Relaxed structures: TaMoCr2C2

Superlattices of TaMoCr2C2 and TaMoV2C2 were built with (100) interfaces. Each has n planes of Cr and then n of V, and n was varied. Indices refer to the conventional cell of the ordered crystal (Pm). Each stands free: its atoms and lattice relaxed, so the two kinds of layer share one in-plane lattice. The two pure crystals are given unstrained, in the same structure.

TaMoCr2C2 (Pm), relaxed in r2SCAN+rVV10:
{"group": "Pm", "cell": {"a": 4.605, "b": 2.937, "c": 5.064, "beta": 94.83}, "sites": [["C", "1a", 0.9924, 0, 0.0033], ["C", "1b", 0.505, 0.5, 0.4954], ["Cr", "1a", 0.252, 0, 0.3452], ["Cr", "1a", 0.7472, 0, 0.653], ["Mo", "1b", 0.7497, 0.5, 0.168], ["Ta", "1b", 0.2537, 0.5, 0.835]]}

TaMoVCrC2 (Pm), 1 + 1 superlattice, relaxed in PBEsol:
{"group": "Pm", "cell": {"a": 4.622, "b": 2.949, "c": 5.081, "beta": 93.98}, "sites": [["C", "1a", 0.0023, 0, 0.9915], ["C", "1b", 0.5024, 0.5, 0.5074], ["Cr", "1a", 0.7502, 0, 0.6553], ["Mo", "1b", 0.2522, 0.5, 0.8349], ["Ta", "1b", 0.7444, 0.5, 0.1616], ["V", "1a", 0.2485, 0, 0.3494]]}

TaMoVCrC2 (Pm), 1 + 1 superlattice, relaxed in r2SCAN+rVV10:
{"group": "Pm", "cell": {"a": 4.629, "b": 2.957, "c": 5.11, "beta": 93.91}, "sites": [["C", "1a", 0.0013, 0, 0.9915], ["C", "1b", 0.5023, 0.5, 0.5074], ["Cr", "1a", 0.7522, 0, 0.6533], ["Mo", "1b", 0.2534, 0.5, 0.8362], ["Ta", "1b", 0.7436, 0.5, 0.1609], ["V", "1a", 0.2473, 0, 0.3507]]}

TaMoVCrC2 (Pm), 1 + 1 superlattice, relaxed in HSE06:
{"group": "Pm", "cell": {"a": 4.608, "b": 2.949, "c": 5.086, "beta": 94.18}, "sites": [["C", "1a", 0.003, 0, 0.9921], ["C", "1b", 0.5012, 0.5, 0.507], ["Cr", "1a", 0.7495, 0, 0.6542], ["Mo", "1b", 0.2509, 0.5, 0.8354], ["Ta", "1b", 0.746, 0.5, 0.1609], ["V", "1a", 0.2494, 0, 0.3504]]}

TaMoVCrC2 (Pm), 2 + 2 superlattice, relaxed in r2SCAN:
{"group": "Pm", "cell": {"a": 5.136, "b": 2.954, "c": 9.273, "beta": 93.8}, "sites": [["C", "1a", 0.9948, 0, 0.0035], ["C", "1a", 0.9977, 0, 0.5027], ["C", "1b", 0.4972, 0.5, 0.2444], ["C", "1b", 0.5117, 0.5, 0.7511], ["Cr", "1a", 0.3436, 0, 0.1259], ["Cr", "1a", 0.6582, 0, 0.8742], ["Mo", "1b", 0.8308, 0.5, 0.1241], ["Mo", "1b", 0.8423, 0.5, 0.6287], ["Ta", "1b", 0.1553, 0.5, 0.3687], ["Ta", "1b", 0.1675, 0.5, 0.8742], ["V", "1a", 0.3522, 0, 0.6244], ["V", "1a", 0.6487, 0, 0.3781]]}

TaMoVCrC2 (Pm), 2 + 2 superlattice, relaxed in PBEsol:
{"group": "Pm", "cell": {"a": 5.099, "b": 2.94, "c": 9.239, "beta": 93.88}, "sites": [["C", "1a", 0.995, 0, 0.0038], ["C", "1a", 0.9971, 0, 0.503], ["C", "1b", 0.4971, 0.5, 0.2442], ["C", "1b", 0.5117, 0.5, 0.7513], ["Cr", "1a", 0.3432, 0, 0.1255], ["Cr", "1a", 0.6598, 0, 0.8744], ["Mo", "1b", 0.8302, 0.5, 0.124], ["Mo", "1b", 0.8406, 0.5, 0.6283], ["Ta", "1b", 0.1567, 0.5, 0.3693], ["Ta", "1b", 0.1676, 0.5, 0.8742], ["V", "1a", 0.3507, 0, 0.625], ["V", "1a", 0.6505, 0, 0.377]]}

TaMoVCrC2 (Pm), 2 + 2 superlattice, relaxed in r2SCAN+rVV10:
{"group": "Pm", "cell": {"a": 5.128, "b": 2.948, "c": 9.254, "beta": 93.83}, "sites": [["C", "1a", 0.9949, 0, 0.0035], ["C", "1a", 0.9977, 0, 0.5027], ["C", "1b", 0.4972, 0.5, 0.2443], ["C", "1b", 0.5116, 0.5, 0.7511], ["Cr", "1a", 0.3439, 0, 0.1255], ["Cr", "1a", 0.658, 0, 0.8747], ["Mo", "1b", 0.8308, 0.5, 0.1243], ["Mo", "1b", 0.8421, 0.5, 0.6288], ["Ta", "1b", 0.1555, 0.5, 0.3686], ["Ta", "1b", 0.1674, 0.5, 0.874], ["V", "1a", 0.3522, 0, 0.6242], ["V", "1a", 0.6487, 0, 0.3783]]}

TaMoVCrC2 (Pm), 2 + 2 superlattice, relaxed in HSE06:
{"group": "Pm", "cell": {"a": 5.108, "b": 2.941, "c": 9.211, "beta": 94.1}, "sites": [["C", "1a", 0.9936, 0, 0.004], ["C", "1a", 0.9996, 0, 0.5034], ["C", "1b", 0.4975, 0.5, 0.2463], ["C", "1b", 0.5124, 0.5, 0.7484], ["Cr", "1a", 0.3357, 0, 0.1303], ["Cr", "1a", 0.6631, 0, 0.8703], ["Mo", "1b", 0.8256, 0.5, 0.1216], ["Mo", "1b", 0.8451, 0.5, 0.6283], ["Ta", "1b", 0.1519, 0.5, 0.3669], ["Ta", "1b", 0.1731, 0.5, 0.8769], ["V", "1a", 0.3552, 0, 0.6236], ["V", "1a", 0.6471, 0, 0.3801]]}

TaMoV2C2 (Pm), relaxed in PBEsol:
{"group": "Pm", "cell": {"a": 4.65, "b": 2.952, "c": 5.152, "beta": 93.04}, "sites": [["C", "1a", 0.9938, 0, 0.004], ["C", "1b", 0.5038, 0.5, 0.4958], ["Mo", "1b", 0.7453, 0.5, 0.1616], ["Ta", "1b", 0.2592, 0.5, 0.8402], ["V", "1a", 0.2453, 0, 0.3463], ["V", "1a", 0.7525, 0, 0.6521]]}

TaMoV2C2 (Pm), relaxed in r2SCAN+rVV10:
{"group": "Pm", "cell": {"a": 4.658, "b": 2.957, "c": 5.188, "beta": 92.85}, "sites": [["C", "1a", 0.9946, 0, 0.0038], ["C", "1b", 0.5037, 0.5, 0.4958], ["Mo", "1b", 0.7439, 0.5, 0.1601], ["Ta", "1b", 0.2605, 0.5, 0.8414], ["V", "1a", 0.243, 0, 0.3483], ["V", "1a", 0.7544, 0, 0.6506]]}

TaMoV2C2 (Pm), relaxed in HSE06:
{"group": "Pm", "cell": {"a": 4.64, "b": 2.936, "c": 5.187, "beta": 92.82}, "sites": [["C", "1a", 0.9936, 0, 0.0042], ["C", "1b", 0.5043, 0.5, 0.4955], ["Mo", "1b", 0.7449, 0.5, 0.1595], ["Ta", "1b", 0.26, 0.5, 0.8423], ["V", "1a", 0.2425, 0, 0.3496], ["V", "1a", 0.7549, 0, 0.649]]}
